Relaxed structures: MgCdZnS3

In MgCdZnS3, one Cd atom in 5 was replaced by Al, Ga or Hg. All runs used one cell of 30 atoms, in which the atoms and the lattice relaxed.

MgCdZnS3 (C2), relaxed in r2SCAN (VASP):
{"group": "C2", "cell": {"a": 5.618, "b": 17.025, "c": 3.972, "beta": 134.92}, "sites": [["Cd", "2a", 0, 0.0028, 0], ["Mg", "2a", 0, 0.3279, 0], ["S", "2b", 0, 0.2446, 0.5], ["S", "2b", 0, 0.5947, 0.5], ["S", "2b", 0, 0.9103, 0.5], ["Zn", "2a", 0, 0.6696, 0]]}

MgCdZnS3 (started in C2), relaxed in PBEsol (VASP) (doubtful: it relaxed to a cell whose proportions differ from the given one's by over 8%):
{"group": "Imm2", "cell": {"a": 3.954, "b": 3.959, "c": 16.932}, "sites": [["Cd", "2b", 0, 0.5, 0.9968], ["Mg", "2b", 0, 0.5, 0.6719], ["S", "2a", 0, 0, 0.2563], ["S", "2a", 0, 0, 0.5884], ["S", "2a", 0, 0, 0.9056], ["Zn", "2b", 0, 0.5, 0.331]]}

Al substituting for Cd in MgCdZnS3 (C2), 1 in 5, relaxed in r2SCAN (VASP):
30
Lattice="3.9771 7.9972 0 7.9548 -3.9988 0 -1.9888 5.998 -8.4352" pbc="T T T"
Al 5.966 1.999 -8.365
Cd 5.931 5.968 -8.358
Cd 2.023 10.027 -8.358
S -0.182 6.011 -6.961
S 8.136 9.983 -6.961
S 3.911 5.994 -6.841
S 7.955 5.998 -6.834
S 4.044 10 -6.841
Zn -0.016 3.99 -5.598
Zn 3.993 4.008 -5.598
Zn 7.898 4.025 -5.573
Zn 3.977 7.997 -5.604
Zn 8.012 7.971 -5.573
S 5.999 -0.03 -4.261
S 1.989 3.999 -4.314
S 5.933 4.028 -4.261
S 1.966 7.963 -4.334
S 5.989 8.032 -4.334
Mg 1.966 1.995 -2.893
Mg 5.966 1.999 -2.897
Mg 9.94 5.933 -2.892
Mg 2.011 6.002 -2.893
Mg 5.969 6.063 -2.892
S 7.971 1.923 -1.531
S 3.961 2.076 -1.531
S 7.955 5.998 -1.521
S 7.945 -2.209 -1.354
S 3.987 6.207 -1.354
Cd 3.936 0.04 -0.009
Cd 7.996 3.959 -0.009

Al substituting for Cd in MgCdZnS3 (C2), 1 in 5, relaxed in PBEsol (VASP) (doubtful: it relaxed to a cell whose proportions differ from the given one's by over 8%):
30
Lattice="3.9563 7.9566 0 7.9052 -3.9746 0 -1.9745 5.9656 -8.4069" pbc="T T T"
Al 5.931 1.991 -8.323
Cd 5.898 5.936 -8.326
Cd 2.015 9.977 -8.326
S -0.159 5.977 -6.923
S 8.071 9.936 -6.923
S 3.888 5.967 -6.827
S 7.909 5.969 -6.82
S 4.025 9.946 -6.827
Zn -0.01 3.967 -5.588
Zn 3.966 3.99 -5.588
Zn 7.854 4.005 -5.565
Zn 7.964 7.934 -5.565
Zn 3.956 7.957 -5.59
S 5.962 -0.027 -4.265
S 1.978 3.978 -4.315
S 5.9 4.009 -4.265
S 1.958 7.924 -4.334
S 5.954 7.989 -4.334
Mg 1.952 1.986 -2.883
Mg 5.931 1.991 -2.887
Mg 9.883 5.908 -2.881
Mg 2.004 5.971 -2.883
Mg 5.935 6.03 -2.881
S 7.925 1.915 -1.504
S 3.937 2.067 -1.504
S 7.909 5.969 -1.491
S 7.895 -2.18 -1.338
S 3.966 6.162 -1.338
Cd 3.909 0.043 -0.006
Cd 7.953 3.939 -0.006

Ga substituting for Cd in MgCdZnS3 (C2), 1 in 5, relaxed in r2SCAN (VASP):
30
Lattice="3.9682 7.9417 0 7.9507 -3.978 0 -1.9913 5.9599 -8.5055" pbc="T T T"
Ga 5.959 1.982 -8.454
Cd 5.948 5.941 -8.457
Cd 1.956 5.963 -8.462
Cd 1.989 9.942 -8.457
Cd 5.98 9.92 -8.462
S -0.078 5.958 -6.932
S 3.952 5.955 -6.901
S 7.944 5.953 -6.899
S 3.984 9.929 -6.901
S 8.015 9.925 -6.932
Zn -0.01 3.97 -5.625
Zn 3.978 3.972 -5.625
Zn 7.935 3.972 -5.622
Zn 3.968 7.942 -5.63
Zn 7.952 7.934 -5.622
S 1.981 7.939 -4.35
S 5.955 7.945 -4.35
S 5.963 -0.008 -4.335
S 1.984 3.971 -4.35
S 5.956 3.972 -4.335
Mg 1.978 1.986 -2.927
Mg 5.959 1.982 -2.921
Mg 9.935 5.942 -2.923
Mg 1.991 5.956 -2.927
Mg 5.952 5.964 -2.923
S 7.949 -2.062 -1.473
S 3.966 1.996 -1.525
S 7.953 1.968 -1.525
S 3.97 6.026 -1.473
S 7.943 5.953 -1.525

Ga substituting for Cd in MgCdZnS3 (C2), 1 in 5, relaxed in PBEsol (VASP) (doubtful: it relaxed to a cell whose proportions differ from the given one's by over 8%):
30
Lattice="3.9541 7.9147 0 7.9117 -3.9591 0 -1.9788 5.9369 -8.4541" pbc="T T T"
Ga 5.933 1.978 -8.39
Cd 1.95 5.945 -8.414
Cd 5.922 5.925 -8.397
Cd 1.986 9.905 -8.397
Cd 5.958 9.884 -8.414
S -0.086 5.936 -6.907
S 3.932 5.938 -6.866
S 7.91 5.935 -6.861
S 3.977 9.891 -6.866
S 7.994 9.894 -6.907
Zn -0.009 3.951 -5.604
Zn 3.963 3.964 -5.604
Zn 7.899 3.962 -5.598
Zn 3.954 7.915 -5.604
Zn 7.921 7.909 -5.598
S 5.937 -0.007 -4.322
S 1.977 3.957 -4.341
S 5.929 3.963 -4.322
S 1.975 7.906 -4.338
S 5.933 7.923 -4.338
Mg 1.964 1.982 -2.905
Mg 5.933 1.978 -2.902
Mg 1.99 5.932 -2.905
Mg 5.926 5.949 -2.902
Mg 9.894 5.921 -2.902
S 3.946 1.996 -1.5
S 7.92 1.959 -1.5
S 7.91 5.935 -1.499
S 7.909 -2.07 -1.422
S 3.957 6.025 -1.422

Hg substituting for Cd in MgCdZnS3 (C2), 1 in 5, relaxed in r2SCAN (VASP):
30
Lattice="3.976 7.945 0 7.9635 -3.9783 0 -1.9938 5.9616 -8.5186" pbc="T T T"
Hg 5.97 1.983 -8.469
Cd 1.989 5.959 -8.473
Cd 5.967 5.958 -8.468
Cd 1.985 9.932 -8.468
Cd 5.963 9.931 -8.473
S 0.011 5.959 -6.892
S 3.978 5.959 -6.904
S 7.958 5.956 -6.905
S 3.974 9.931 -6.904
S 7.941 9.931 -6.892
Zn -0.003 3.967 -5.626
Zn 3.979 3.978 -5.626
Zn 7.957 3.973 -5.628
Zn 3.976 7.945 -5.629
Zn 7.959 7.939 -5.628
S 5.97 -0.003 -4.352
S 1.988 3.973 -4.351
S 5.969 3.97 -4.352
S 1.986 7.947 -4.352
S 5.966 7.943 -4.352
Mg 1.996 1.984 -2.933
Mg 5.97 1.983 -2.932
Mg 1.98 5.961 -2.933
Mg 5.971 5.958 -2.933
Mg 9.944 5.954 -2.933
S 7.964 -1.972 -1.543
S 3.982 1.983 -1.527
S 7.958 1.984 -1.527
S 3.976 5.939 -1.543
S 7.958 5.956 -1.527

Hg substituting for Cd in MgCdZnS3 (C2), 1 in 5, relaxed in PBEsol (VASP) (doubtful: it relaxed to a cell whose proportions differ from the given one's by over 8%):
30
Lattice="3.9623 7.9113 0 7.9247 -3.9557 0 -1.9812 5.9335 -8.4701" pbc="T T T"
Hg 5.944 1.978 -8.421
Cd 1.985 5.932 -8.418
Cd 5.944 5.938 -8.413
Cd 1.981 9.885 -8.413
Cd 5.94 9.89 -8.418
S 0.013 5.932 -6.861
S 3.964 5.935 -6.869
S 7.925 5.933 -6.871
S 3.961 9.888 -6.869
S 7.911 9.89 -6.861
Zn -0.002 3.951 -5.605
Zn 3.964 3.96 -5.605
Zn 7.924 3.958 -5.607
Zn 3.962 7.911 -5.605
Zn 7.925 7.909 -5.607
S 5.942 0.001 -4.342
S 1.981 3.956 -4.342
S 5.945 3.955 -4.342
S 1.981 7.912 -4.341
S 5.944 7.911 -4.341
Mg 1.988 1.977 -2.913
Mg 5.944 1.978 -2.911
Mg 1.974 5.934 -2.913
Mg 5.948 5.934 -2.913
Mg 9.902 5.933 -2.913
S 7.926 -1.956 -1.513
S 3.964 1.975 -1.498
S 7.923 1.981 -1.498
S 3.961 5.912 -1.513
S 7.925 5.933 -1.497
